Computed properties of KAlSeS (C2)

KAlSeS was built from KAlS2 (C2) by replacing 50% of the S by Se in an ordered pattern.

How was it computed?
We optimised the atoms and lattice with plane-wave r2SCAN in our DFT code, keeping the symmetry. We then ran the hybrid HSE06 (our DFT code) on the result. For comparison we relaxed it with PBEsol (our DFT code).

Computing times, on virtual CPUs of a shared AMD EPYC server
Method | k-points | One run
r2SCAN (our DFT code) | 5×5×5 | 79 s on 1 CPU
PBEsol (our DFT code) | 5×5×5 | 48 s on 1 CPU
r2SCAN (our DFT code, second run) | 5×5×5 | 47 s on 1 CPU
PBE0 (VASP) | 3×3×3 | not given
HSE06 (our DFT code) | 3×3×3 | 56 s on 1 CPU
HSE06+BSE (VASP) | 4×4×4 | not given
One run is the wall time to compute the 8-atom cell from scratch, at fixed geometry with those k-points, plus any analysis of its bands, orbitals and charges, which differs between methods. The time of a method with +BSE in its name includes its semilocal bands and screening, but not the run whose gap it borrows.

A machine-learned potential finds that this structure, once disturbed, distorts and gains at least 9 meV per atom. The formation energy's elemental references include the S8 molecule.

Where are the atoms?
The crystal is monoclinic (C2). Its primitive cell in POSCAR format:
KAlSeS
1.0
6.1963 -3.5244 0.2795
6.1963 3.5244 0.2795
-1.1326 0 5.8188
Al S Se K
2 2 2 2
Direct
0.4015 0.5985 0
0.4003 0.5997 0.5
0.3152 0.8709 0.7788
0.1291 0.6848 0.2212
0.6875 0.5456 0.2866
0.4544 0.3125 0.7134
0.2025 0.1561 0.271
0.8439 0.7975 0.729

What does the calculation predict?
Property | Method and value
Band gap (eV) | r2SCAN gives 3.51, HSE06 gives 3.94, PBEsol gives 2.94
Formation energy (eV/atom) | r2SCAN gives −1.393, PBEsol gives −1.175
Volume per atom (Å³) | r2SCAN gives 32.05, PBEsol gives 31.52
Bulk modulus (GPa) | PBEsol gives 14

In r2SCAN the gap is indirect; the valence edge is mainly Se p and S p. VdW-DF3-opt2 in the program Quantum ESPRESSO has no result, as its relaxation didn't settle in 14 steps. Excitons were added by the Bethe-Salpeter equation (HSE06+BSE, in VASP), on PBEsol bands moved rigidly to the gap of HSE06. The equation's k-mesh and limited bands can put its refractive index 5% off, or 10% near the absorption edge. HSE06's gap is often 1 to 3 eV too narrow in a wide-gap crystal, and about 1 eV in a thin film, which puts the excitons too low by as much, and an index up to 15% too high. In HSE06+BSE, the mean refractive index at 589 nm is 2.10.

What is known of its stability?
At 0 K, r2SCAN finds no imaginary vibration at the zone centre, though the machine-learned potential PET-MAD-S 1.6 finds it unstable, with imaginary vibration at the zone centre (down to 26i cm⁻¹).